Relaxed structures: Lu2TaNbO8

In Lu2TaNbO8, a fraction x of the Lu atoms was replaced by Y. Every composition used one cell of 12 atoms with 2 of these sites, and the atoms and the lattice relaxed.

YLuTaNbO8 (P2), relaxed in PBE (VASP):
{"group": "P2", "cell": {"a": 5.12, "b": 5.497, "c": 5.307, "beta": 96.11}, "sites": [["Lu", "1a", 0, 0.7653, 0], ["Nb", "1c", 0.5, 0.3006, 0], ["O", "2e", 0.2489, 0.0844, 0.8506], ["O", "2e", 0.2498, 0.9152, 0.3445], ["O", "2e", 0.2627, 0.5668, 0.7436], ["O", "2e", 0.2706, 0.4358, 0.2442], ["Ta", "1d", 0.5, 0.6948, 0.5], ["Y", "1b", 0, 0.2349, 0.5]]}
